Pd3PtTe4 (C2/m)

This crystal was built from PdTe (P63/mmc) by replacing 25% of the Pd by Pt in an ordered pattern.

We optimised the atoms and lattice with plane-wave PBEsol, keeping the symmetry. For comparison we relaxed it with the hybrid HSE06, the machine-learned potential PET-MAD-S 1.6 and r2SCAN.

Computing times, on virtual CPUs of a shared AMD EPYC server
Method | k-points | One run
PBEsol | 9×9×9 | 96 s on 2 CPUs
r2SCAN | 9×9×9 | 2.2 min on 2 CPUs
HSE06 | 7×7×7 | 4.1 min on 12 CPUs
PET-MAD-S 1.6 | n/a | under 1 s on 1 CPU
One run is the wall time to compute the 8-atom cell from scratch, at fixed geometry with those k-points, plus any analysis of its bands, orbitals and charges, which differs between methods.

HSE06 tends to make a metal's bands too wide and its moments too large, so a GGA is often nearer to measurement. The density of states is a broadened average over interpolated bands, and can be 20% or more from the value at the Fermi level itself.

data_Pd3PtTe4
_symmetry_space_group_name_H-M 'C2/m'
_symmetry_Int_Tables_number 12
_cell_length_a 13.346
_cell_length_b 4.167
_cell_length_c 7.221
_cell_angle_alpha 90
_cell_angle_beta 122.72
_cell_angle_gamma 90
loop_
_atom_site_label
_atom_site_fract_x
_atom_site_fract_y
_atom_site_fract_z
Pt1 0 0 0
Pd1 0 0.5 0.5
Pd2 0.2514 0 0.2466
Te1 0.1224 0 0.7896
Te2 0.6242 0 0.2897

Property | PBEsol | HSE06 | PET-MAD-S 1.6 | r2SCAN
Formation energy (eV/atom) | −0.339 | −0.435 | −0.329 | −0.321
Volume per atom (Å³) | 21.11 | 21.45 | 22.00 | 21.79
Bulk modulus (GPa) | 121 | n/a | 94 | 109
Density of states within 0.4 eV of E_F (states/eV per atom) | 0.52 | 0.41 | n/a | 0.50
Shear modulus (GPa) | 23 | n/a | 12 | 18
Debye temperature from elasticity (K) | 183 | n/a | 133 | 166

It has no band gap in PBEsol, and the states at the Fermi level are mainly Te p and Pd d. It has none in HSE06 either.

At 0 K, PBEsol finds no imaginary vibration at the zone centre. Its PBEsol energy of mixing from PdTe and PtTe in the P63/mmc structure is −5 meV/atom.